Relaxed structures: Ag2SnTe3

The amount of Sb in Ag2SnTe3 was varied, by putting it in place of one Te atom (site 3 of 3) in cells of 36 and 12 atoms. In each cell the atoms and the lattice relaxed.

Ag2SnTe3 (Cc), relaxed in LDA (SIESTA):
{"group": "Cc", "cell": {"a": 7.706, "b": 13.491, "c": 7.788, "beta": 108.96}, "sites": [["Ag", "4a", 0.0424, 0.2612, 0.533], ["Ag", "4a", 0.5, 0.4154, 0.5009], ["Sn", "4a", 0.0384, 0.4119, 0.0339], ["Te", "4a", 0.3839, 0.0824, 0.1459], ["Te", "4a", 0.4128, 0.2542, 0.6645], ["Te", "4a", 0.4171, 0.4119, 0.1354]]}

Sb substituting for Te (site 3 of 3) in Ag2SnTe3 (Cc), 5.56% Sb, relaxed in r2SCAN (our DFT code):
36
Lattice="-1.4116 -6.8217 -7.4612 -1.4243 6.8436 -7.4789 10.3611 0.0001 -7.5234" pbc="T T T"
Te 7.34 1.198 -19.732
Ag 6.243 -1.18 -18.818
Te 6.083 -1.157 -16.054
Te 2.302 1.099 -16.084
Te 6.091 3.44 -16.141
Sn 0.694 -1.16 -15.286
Sn 8.729 -1.173 -15.281
Ag 8.688 3.388 -15.193
Ag 4.795 -3.431 -15.11
Ag 8.866 -5.657 -15.006
Ag 4.983 1.161 -15.02
Te 4.92 -3.429 -12.357
Te 1.071 -1.104 -12.39
Te 8.963 -1.091 -12.414
Te 0.976 3.418 -12.4
Te 8.858 3.407 -12.435
Te 4.968 5.695 -12.37
Te 4.839 1.164 -12.269
Sn 3.565 -5.657 -11.458
Sn -0.356 1.183 -11.487
Sn 7.492 1.191 -11.513
Ag -0.308 -3.326 -11.397
Ag 7.531 -3.276 -11.435
Ag 3.547 3.472 -11.379
Ag 3.724 -1.176 -11.282
Te -0.298 -3.445 -8.629
Te 7.6 1.149 -8.625
Te -0.221 1.181 -8.61
Te 3.622 3.481 -8.617
Sb -0.566 5.704 -8.573
Te 3.538 -1.158 -8.523
Sn 6.183 -1.167 -7.754
Ag 2.307 -3.514 -7.697
Ag 2.455 1.212 -7.576
Te 2.341 1.15 -4.804
Ag 1.289 -1.185 -3.736

Sb substituting for Te (site 3 of 3) in Ag2SnTe3 (Cc), 5.56% Sb, relaxed in PBEsol (our DFT code):
36
Lattice="-1.3654 -6.7299 -7.3813 -1.3735 6.7399 -7.389 10.2797 -0.002 -7.4897" pbc="T T T"
Te 7.309 1.188 -19.582
Ag 6.247 -1.145 -18.657
Te 6.105 3.327 -16.015
Te 6.064 -1.165 -15.938
Te 2.366 1.092 -15.877
Sn 0.757 -1.167 -15.122
Sn 8.717 -1.183 -15.148
Ag 8.653 3.307 -15.074
Ag 4.819 -3.401 -14.977
Ag 8.82 -5.593 -14.899
Ag 4.993 1.104 -14.889
Te 8.828 3.412 -12.366
Te 4.928 -3.335 -12.267
Te 8.933 -1.102 -12.281
Te 1.038 3.409 -12.282
Te 1.135 -1.124 -12.238
Te 4.811 1.153 -12.184
Te 4.985 5.58 -12.212
Sn -0.298 1.171 -11.356
Sn 7.47 1.192 -11.411
Sn 3.577 -5.569 -11.34
Ag -0.264 -3.277 -11.282
Ag 7.49 -3.226 -11.349
Ag 3.564 3.42 -11.27
Ag 3.728 -1.141 -11.185
Te -0.234 -3.455 -8.564
Te 3.506 -1.157 -8.472
Te 7.575 1.149 -8.526
Te -0.16 1.182 -8.483
Te 3.638 3.377 -8.55
Sb -0.55 5.604 -8.501
Sn 6.156 -1.171 -7.683
Ag 2.319 -3.473 -7.619
Ag 2.452 1.165 -7.51
Te 2.301 1.146 -4.784
Ag 1.267 -1.148 -3.734

Sb substituting for Te (site 3 of 3) in Ag2SnTe3 (Cc), 5.56% Sb, relaxed in HSE06 (our DFT code):
36
Lattice="-1.452 -6.8682 -7.4475 -1.4587 6.8759 -7.4533 10.3694 -0.0019 -7.4533" pbc="T T T"
Te 7.295 1.181 -19.639
Ag 6.178 -1.203 -18.733
Te 6.052 -1.171 -15.955
Te 2.223 1.079 -16.038
Te 6.069 3.483 -16.019
Sn 0.634 -1.177 -15.234
Sn 8.686 -1.172 -15.206
Ag 8.693 3.405 -15.083
Ag 4.776 -3.483 -15.038
Ag 4.926 1.173 -14.978
Ag 8.871 -5.697 -14.949
Te 0.997 -1.103 -12.357
Te 8.893 -1.094 -12.354
Te 4.879 -3.483 -12.271
Te 0.933 3.391 -12.304
Te 8.838 3.396 -12.32
Te 4.912 5.749 -12.324
Te 4.815 1.166 -12.205
Sn -0.428 1.166 -11.461
Sn 7.449 1.186 -11.459
Sn 3.51 -5.699 -11.417
Ag -0.362 -3.355 -11.336
Ag 7.505 -3.332 -11.343
Ag 3.684 -1.193 -11.251
Ag 3.53 3.483 -11.296
Te -0.33 -3.426 -8.559
Te 7.6 1.119 -8.596
Te -0.272 1.156 -8.606
Sb -0.566 5.729 -8.553
Te 3.536 -1.164 -8.471
Te 3.617 3.519 -8.528
Sn 6.168 -1.168 -7.72
Ag 2.301 -3.529 -7.637
Ag 2.438 1.219 -7.549
Te 2.335 1.16 -4.756
Ag 1.239 -1.202 -3.788

Sb substituting for Te (site 3 of 3) in Ag2SnTe3 (Cc), 5.56% Sb, relaxed in LDA (SIESTA):
36
Lattice="-1.3509 -6.7073 -7.3634 -1.361 6.7144 -7.3681 10.2188 -0.0052 -7.4773" pbc="T T T"
Te 7.256 1.213 -19.51
Ag 6.25 -1.132 -18.595
Te 6.032 3.279 -16.027
Te 6.02 -1.193 -15.894
Te 2.391 1.047 -15.824
Sn 0.741 -1.187 -15.08
Sn 8.679 -1.208 -15.111
Ag 8.561 3.234 -15.083
Ag 4.764 -3.43 -14.968
Ag 8.785 -5.588 -14.832
Ag 5.005 1.072 -14.818
Te 8.777 3.434 -12.39
Te 4.899 -3.293 -12.272
Te 8.935 -1.058 -12.251
Te 1.025 3.415 -12.3
Te 1.17 -1.104 -12.21
Te 4.985 5.574 -12.173
Te 4.776 1.175 -12.133
Ag 7.452 -3.145 -11.365
Sn 7.445 1.219 -11.377
Sn 3.578 -5.53 -11.302
Ag -0.263 -3.226 -11.285
Sn -0.281 1.178 -11.324
Ag 3.524 3.452 -11.265
Ag 3.746 -1.123 -11.125
Te -0.243 -3.479 -8.581
Te 3.587 3.332 -8.558
Te 7.544 1.128 -8.496
Te -0.132 1.155 -8.457
Te 3.459 -1.176 -8.434
Sb -0.583 5.56 -8.449
Sn 6.116 -1.189 -7.66
Ag 2.299 -3.518 -7.645
Ag 2.455 1.141 -7.446
Te 2.278 1.153 -4.739
Ag 1.307 -1.153 -3.677

Sb substituting for Te (site 3 of 3) in Ag2SnTe3 (Cc), 16.7% Sb, relaxed in r2SCAN (our DFT code):
12
Lattice="7.884 -0.0049 -0.0077 -2.492 -0.0158 7.4149 -3.9375 -6.8118 0.02" pbc="T T T"
Te 3.961 -1.124 2.533
Te -0.045 -3.406 2.571
Te -4.077 -5.664 2.72
Sn -1.408 -5.649 3.478
Ag 2.557 -3.317 3.56
Ag -1.254 -1.188 3.664
Te -1.293 -5.716 6.337
Te 2.57 -3.426 6.322
Sb -1.617 -1.172 6.329
Sn 1.056 -1.204 7.08
Ag -2.695 -3.475 7.23
Ag 1.408 -5.682 7.373

Sb substituting for Te (site 3 of 3) in Ag2SnTe3 (Cc), 16.7% Sb, relaxed in PBEsol (our DFT code):
12
Lattice="7.8081 -0.0074 -0.0405 -2.4989 -0.0249 7.3519 -3.8975 -6.7035 0.0456" pbc="T T T"
Te -0.029 -3.307 2.539
Te 3.937 -1.139 2.518
Te -4.068 -5.567 2.703
Sn -1.392 -5.551 3.472
Ag 2.522 -3.264 3.511
Ag -1.272 -1.152 3.613
Te 2.539 -3.43 6.227
Te -1.287 -5.617 6.336
Sb -1.66 -1.17 6.251
Sn 1.015 -1.213 7.008
Ag -2.709 -3.444 7.186
Ag 1.341 -5.605 7.308

Sb substituting for Te (site 3 of 3) in Ag2SnTe3 (Cc), 16.7% Sb, relaxed in HSE06 (our DFT code):
12
Lattice="7.9317 -0.0186 -0.0074 -2.5067 -0.0187 7.4159 -3.9496 -6.7965 0.0265" pbc="T T T"
Te 3.964 -1.115 2.53
Te -0.033 -3.434 2.616
Te -4.063 -5.651 2.715
Sn -1.418 -5.652 3.479
Ag 2.592 -3.338 3.585
Ag -1.272 -1.184 3.626
Te -1.306 -5.716 6.329
Sb -1.6 -1.177 6.318
Te 2.608 -3.401 6.356
Sn 1.059 -1.209 7.076
Ag 1.407 -5.678 7.348
Ag -2.706 -3.474 7.269

Sb substituting for Te (site 3 of 3) in Ag2SnTe3 (Cc), 16.7% Sb, relaxed in LDA (SIESTA):
12
Lattice="7.747 -0.0084 -0.0666 -2.5041 -0.0491 7.3799 -3.8661 -6.6548 0.0814" pbc="T T T"
Te -0.014 -3.269 2.523
Te 3.952 -1.116 2.503
Te -4.031 -5.514 2.757
Sn -1.356 -5.499 3.523
Ag 2.518 -3.198 3.502
Ag -1.225 -1.143 3.668
Te 2.446 -3.463 6.2
Sb -1.72 -1.218 6.272
Te -1.298 -5.615 6.392
Sn 0.95 -1.241 7.03
Ag -2.772 -3.479 7.218
Ag 1.303 -5.61 7.38
